Relaxed structures: IrSF

In a sheet of IrSF, one Ir atom in 12 was replaced by Ni or Pb. All runs used one cell of 36 atoms, in which the atoms and the in-plane lattice relaxed.

A sheet of IrSF, relaxed in r2SCAN:
36
Lattice="0 11.6082 0 -10.053 -5.8041 0 0 0 15.3663" pbc="T T F"
F -8.378 -4.837 6.535
F -6.702 -1.935 6.535
F -3.351 -1.935 6.535
F -8.378 0.967 6.535
F -5.027 0.967 6.535
F -1.676 0.967 6.535
F -6.702 3.869 6.535
F -3.351 3.869 6.535
F 0 3.869 6.535
F -5.027 6.771 6.535
F -1.676 6.771 6.535
F 0 9.674 6.535
Ir -8.378 -2.902 7.711
Ir -5.027 -2.902 7.711
Ir -6.702 0 7.711
Ir -3.351 0 7.711
Ir 0 0 7.711
Ir -8.378 2.902 7.711
Ir -5.027 2.902 7.711
Ir -1.676 2.902 7.711
Ir -6.702 5.804 7.711
Ir -3.351 5.804 7.711
Ir 0 5.804 7.711
Ir -1.676 8.706 7.711
S -6.702 -3.869 8.843
S -8.378 -0.967 8.843
S -5.027 -0.967 8.843
S -1.676 -0.967 8.843
S -6.702 1.935 8.843
S -3.351 1.935 8.843
S 0 1.935 8.843
S -8.378 4.837 8.843
S -5.027 4.837 8.843
S -1.676 4.837 8.843
S -3.351 7.739 8.843
S 0 7.739 8.843

A sheet of IrSF, relaxed in PBEsol:
36
Lattice="0 11.5331 0 -9.9879 -5.7665 0 0 0 15.3663" pbc="T T F"
F -8.323 -4.805 6.52
F -6.659 -1.922 6.52
F -3.329 -1.922 6.52
F -8.323 0.961 6.52
F -4.994 0.961 6.52
F -1.665 0.961 6.52
F -6.659 3.844 6.52
F -3.329 3.844 6.52
F 0 3.844 6.52
F -4.994 6.728 6.52
F -1.665 6.728 6.52
F 0 9.611 6.52
Ir -8.323 -2.883 7.72
Ir -4.994 -2.883 7.72
Ir -6.659 0 7.72
Ir -3.329 0 7.72
Ir 0 0 7.72
Ir -8.323 2.883 7.72
Ir -4.994 2.883 7.72
Ir -1.665 2.883 7.72
Ir -6.659 5.767 7.72
Ir -3.329 5.767 7.72
Ir 0 5.767 7.72
Ir -1.665 8.65 7.72
S -6.659 -3.844 8.848
S -8.323 -0.961 8.848
S -4.994 -0.961 8.848
S -1.665 -0.961 8.848
S -6.659 1.922 8.848
S -3.329 1.922 8.848
S 0 1.922 8.848
S -8.323 4.805 8.848
S -4.994 4.805 8.848
S -1.665 4.805 8.848
S -3.329 7.689 8.848
S 0 7.689 8.848

A sheet of IrSF, relaxed in r2SCAN+rVV10:
36
Lattice="0 11.5635 0 -10.0143 -5.7818 0 0 0 15.3663" pbc="T T F"
F -8.345 -4.818 6.529
F -6.676 -1.927 6.529
F -3.338 -1.927 6.529
F -8.345 0.964 6.529
F -5.007 0.964 6.529
F -1.669 0.964 6.529
F -6.676 3.855 6.529
F -3.338 3.855 6.529
F 0 3.855 6.529
F -5.007 6.745 6.529
F -1.669 6.745 6.529
F 0 9.636 6.529
Ir -8.345 -2.891 7.712
Ir -5.007 -2.891 7.712
Ir -6.676 0 7.712
Ir -3.338 0 7.712
Ir 0 0 7.712
Ir -8.345 2.891 7.712
Ir -5.007 2.891 7.712
Ir -1.669 2.891 7.712
Ir -6.676 5.782 7.712
Ir -3.338 5.782 7.712
Ir 0 5.782 7.712
Ir -1.669 8.673 7.712
S -6.676 -3.855 8.848
S -8.345 -0.964 8.848
S -5.007 -0.964 8.848
S -1.669 -0.964 8.848
S -6.676 1.927 8.848
S -3.338 1.927 8.848
S 0 1.927 8.848
S -8.345 4.818 8.848
S -5.007 4.818 8.848
S -1.669 4.818 8.848
S -3.338 7.709 8.848
S 0 7.709 8.848

Ni substituting for Ir in a sheet of IrSF, 1 in 12, spin-polarized, relaxed in r2SCAN:
36
Lattice="0 11.5824 0 -10.0306 -5.7912 0 0 0 15.3663" pbc="T T F"
F -6.713 -1.954 6.518
F -3.336 -1.926 6.529
F -8.366 1 6.518
F -4.982 0.954 6.518
F -3.317 3.838 6.518
F -6.694 3.865 6.529
F 0 3.852 6.529
F -5.049 6.745 6.518
F -1.665 6.791 6.518
F -8.418 -4.86 6.607
F -1.612 0.931 6.607
F 0 9.721 6.607
Ir -8.368 -2.913 7.716
Ir -5.023 -2.9 7.695
Ir -6.687 0 7.679
Ir -3.324 0.001 7.716
Ni 0 0 7.701
Ir -8.369 2.912 7.716
Ir -5.008 2.891 7.695
Ir -1.662 2.878 7.716
Ir -6.707 5.792 7.716
Ir -3.344 5.791 7.679
Ir 0 5.8 7.695
Ir -1.661 8.704 7.716
S -6.687 -3.861 8.847
S -8.356 -0.96 8.822
S -5.021 -0.965 8.822
S -6.684 1.926 8.822
S -3.343 1.93 8.847
S -5.01 4.826 8.822
S -1.675 4.831 8.822
S -3.346 7.717 8.822
S 0 7.722 8.847
S -1.692 -0.977 8.88
S 0 1.953 8.88
S -8.339 4.815 8.88

Ni substituting for Ir in a sheet of IrSF, 1 in 12, spin-polarized, relaxed in PBEsol:
36
Lattice="0 11.4974 0 -9.957 -5.7487 0 0 0 15.3663" pbc="T T F"
F -6.669 -1.933 6.511
F -3.316 -1.914 6.513
F -4.948 0.94 6.511
F -8.297 0.994 6.511
F -6.641 3.834 6.513
F -3.288 3.815 6.511
F 0 3.828 6.513
F -5.009 6.688 6.511
F -1.66 6.742 6.511
F -8.319 -4.803 6.573
F -1.638 0.946 6.573
F 0 9.606 6.573
Ir -8.307 -2.895 7.722
Ir -4.985 -2.878 7.71
Ir -6.638 0 7.701
Ir -3.297 0.002 7.722
Ni 0 0 7.726
Ir -8.311 2.893 7.722
Ir -4.972 2.87 7.71
Ir -1.65 2.854 7.722
Ir -3.319 5.749 7.701
Ir -6.661 5.751 7.722
Ir 0 5.757 7.71
Ir -1.646 8.641 7.722
S -8.298 -0.959 8.836
S -4.978 -0.959 8.836
S -6.638 1.917 8.836
S -4.98 4.79 8.836
S -1.659 4.79 8.836
S -3.319 7.666 8.836
S -6.639 -3.833 8.854
S -1.649 -0.952 8.857
S -3.318 1.916 8.854
S 0 1.904 8.857
S -8.308 4.797 8.857
S 0 7.666 8.854

Ni substituting for Ir in a sheet of IrSF, 1 in 12, spin-polarized, relaxed in r2SCAN+rVV10:
36
Lattice="0 11.5363 0 -9.9907 -5.7681 0 0 0 15.3663" pbc="T T F"
F -6.688 -1.946 6.513
F -3.322 -1.918 6.522
F -4.962 0.949 6.513
F -8.332 0.997 6.513
F -3.303 3.823 6.513
F 0 3.836 6.522
F -6.668 3.85 6.522
F -5.029 6.717 6.513
F -1.659 6.765 6.513
F -8.389 -4.843 6.601
F -1.602 0.925 6.601
F 0 9.687 6.601
Ir -8.335 -2.902 7.716
Ir -5.002 -2.888 7.696
Ir -6.66 0 7.68
Ir -3.31 0.001 7.716
Ni 0 0 7.7
Ir -8.337 2.901 7.716
Ir -4.988 2.88 7.696
Ir -1.656 2.866 7.716
Ir -6.681 5.769 7.716
Ir -3.33 5.768 7.68
Ir 0 5.776 7.696
Ir -1.654 8.67 7.716
S -8.323 -0.958 8.827
S -5 -0.961 8.827
S -6.659 1.919 8.827
S -4.991 4.807 8.827
S -1.668 4.811 8.827
S -3.332 7.687 8.827
S -6.66 -3.845 8.852
S -1.68 -0.97 8.885
S -3.33 1.923 8.852
S 0 1.94 8.885
S -8.31 4.798 8.885
S 0 7.691 8.852

Pb substituting for Ir in a sheet of IrSF, 1 in 12, spin-polarized, relaxed in r2SCAN:
36
Lattice="0 11.6708 0 -10.1072 -5.8354 0 0 0 15.3663" pbc="T T F"
F -7.996 -4.616 6.416
Pb 0 0 6.423
F -2.111 1.219 6.416
F 0 9.233 6.416
F -3.411 -1.97 6.579
F -6.676 -1.897 6.621
F -8.412 0.895 6.621
F -5.126 1.003 6.621
F -6.696 3.866 6.579
F -3.431 3.938 6.621
F 0 3.939 6.579
F -1.695 6.73 6.621
F -4.981 6.838 6.621
Ir -8.367 -2.869 7.734
Ir -3.439 0.024 7.734
Ir -8.409 2.845 7.734
Ir -1.741 2.966 7.734
Ir -6.668 5.86 7.734
Ir -1.698 8.68 7.734
Ir -5.037 -2.908 7.808
Ir -6.738 0 7.84
Ir -5.071 2.927 7.808
Ir -3.369 5.835 7.84
Ir 0 5.816 7.808
S -1.657 -0.957 8.682
S 0 1.914 8.682
S -8.45 4.879 8.682
S -6.731 -3.886 8.897
S -8.434 -0.987 8.948
S -5.036 -0.975 8.948
S -3.376 1.949 8.897
S -6.745 1.962 8.948
S -1.673 4.849 8.948
S -5.071 4.86 8.948
S -3.362 7.797 8.948
S 0 7.772 8.897

Pb substituting for Ir in a sheet of IrSF, 1 in 12, spin-polarized, relaxed in PBEsol:
36
Lattice="0 11.5854 0 -10.0332 -5.7927 0 0 0 15.3663" pbc="T T F"
F -7.918 -4.572 6.402
Pb 0 0 6.41
F -2.115 1.221 6.402
F 0 9.143 6.402
F -3.384 -1.954 6.567
F -6.623 -1.879 6.607
F -8.349 0.883 6.607
F -5.094 0.997 6.607
F -6.65 3.839 6.567
F -3.41 3.913 6.607
F 0 3.907 6.567
F -1.684 6.675 6.607
F -4.939 6.789 6.607
Ir -8.3 -2.846 7.741
Ir -3.419 0.028 7.741
Ir -8.348 2.818 7.741
Ir -1.734 2.947 7.741
Ir -6.615 5.821 7.741
Ir -1.685 8.611 7.741
Ir -4.997 -2.885 7.825
Ir -5.036 2.908 7.825
Ir 0 5.77 7.825
Ir -6.689 0 7.862
Ir -3.344 5.793 7.862
S -1.625 -0.938 8.659
S 0 1.876 8.659
S -8.408 4.855 8.659
S -6.682 -3.858 8.904
S -3.352 1.935 8.904
S 0 7.715 8.904
S -8.373 -0.984 8.962
S -4.994 -0.967 8.962
S -6.699 1.951 8.962
S -5.039 4.826 8.962
S -1.66 4.809 8.962
S -3.334 7.744 8.962

Pb substituting for Ir in a sheet of IrSF, 1 in 12, spin-polarized, relaxed in r2SCAN+rVV10:
36
Lattice="0 11.621 0 -10.0641 -5.8105 0 0 0 15.3663" pbc="T T F"
F -7.956 -4.593 6.408
Pb 0 0 6.426
F -2.108 1.217 6.408
F 0 9.187 6.408
F -3.393 -1.959 6.572
F -6.645 -1.887 6.615
F -8.375 0.888 6.615
F -5.107 0.999 6.615
F -6.671 3.851 6.572
F -3.419 3.924 6.615
F 0 3.918 6.572
F -1.689 6.698 6.615
F -4.957 6.809 6.615
Ir -8.33 -2.858 7.734
Ir -3.424 0.025 7.734
Ir -8.374 2.832 7.734
Ir -1.734 2.953 7.734
Ir -6.64 5.836 7.734
Ir -1.69 8.643 7.734
Ir -5.014 -2.895 7.81
Ir -6.709 0 7.843
Ir -5.05 2.916 7.81
Ir -3.355 5.811 7.843
Ir 0 5.79 7.81
S -1.644 -0.949 8.686
S 0 1.899 8.686
S -8.42 4.861 8.686
S -6.702 -3.87 8.902
S -3.362 1.941 8.902
S 0 7.739 8.902
S -8.399 -0.984 8.955
S -5.012 -0.971 8.955
S -6.717 1.955 8.955
S -5.052 4.84 8.955
S -1.666 4.826 8.955
S -3.347 7.766 8.955
